Crystal record: NdGd3V4O16 (C222)

The starting structure is that of Gd3YV4O16 (C222), with Y replaced by Nd.

VASP relaxed the atoms and the lattice in PBE+U, with PBE PAW potentials (O, V_pv, Nd_3, Gd), a 520 eV cutoff, Gaussian smearing of 0.05 eV, U = 3.25 eV on V d, U = 6 eV on Gd f and 4×4×2 k-points along the computed cell's own vectors. The spins are collinear and spin–orbit coupling is left out, so no moment has an orbital part. An atom's moment is the part within a sphere round it, so the atoms' moments needn't add up to the cell's. In a test, a search of spin orders like the one below ended with antiparallel spins for three in four known antiferromagnets, and with parallel ones for seven in eight ferromagnets.

Computing times, on virtual CPUs of a shared server
Method | k-points | Work | Runs | Total CPU time
PBE+U (VASP) | 4×4×2 | 1 cell of 24 atoms, relaxed | 4 | 6.8 h
A total includes any relaxation, mostly from another method's geometry, and further runs for band edges, spin states, other properties or references, whose cells and meshes can differ.

The 4f electrons of Nd are frozen in the core, as in Nd³⁺, so no computed moment includes theirs. By Hund's rules the free ion has 3.27 μB, from spin and orbit together, and a crystal's field can lower that. The PBE+U formation energy is against the pure elements, each relaxed by the same method but with no U on V. It includes the fitted corrections of Wang et al. (2021) that the Materials Project uses: −0.687 eV for each O and −1.700 eV for each V. In a test on known compounds, such values lay typically 0.05 eV per atom from measured enthalpies, and over 0.18 in one case of ten. It doesn't show whether the crystal is stable against other compounds.

The crystal is orthorhombic, C222 (No. 21), with a = 6.441 Å, b = 10.379 Å, c = 10.389 Å. These and the sites are of the conventional cell, and the computed one has 24 atoms.

Element | Site | Position | Spin moment in PBE+U, without the 4f electrons of Nd (μB)
O | 8l | 0.0756, 0.1602, 0.3376 | 0.00
O | 8l | 0.0762, 0.3417, 0.1563 | −0.01
O | 8l | 0.3287, 0.0919, 0.5917 | 0.00
O | 8l | 0.3268, 0.5912, 0.0912 | −0.01
V | 4k | 1/4, 1/4, 0.2465 | 0.00
V | 2c | 0, 1/2, 1/2 | 0.00
V | 2a | 0, 0, 0 | 0.00
Nd | 2d | 0, 0, 1/2 | 0.00
Gd | 2b | 0, 1/2, 0 | 6.84
Gd | 4k | 1/4, 3/4, 0.2483 | 6.84

Property | Method and value
Net spin moment of the 24-atom cell, without the 4f electrons of Nd | PBE+U gives 21.00 μB
Formation energy | PBE+U gives −3.175 eV/atom
Volume | PBE+U gives 14.47 Å³ per atom

In PBE+U the state given has parallel spins, and a gap at the computed k-points. Its spins started with sizes of 3 μB on V and 7 μB on Gd. The crystal was first relaxed from a start with parallel spins, and two other patterns of signs were then tried at that geometry. The first state is the one given. The nearest other had antiparallel spins that don't cancel, with a net moment of 7.00 μB for this cell, and lay within 1 meV per atom of Gd of it, above or below. So small a difference leaves the true order open. The relaxation kept the symmetry of the atoms and their starting spins. Any distortions of under 0.02 Å were then averaged out.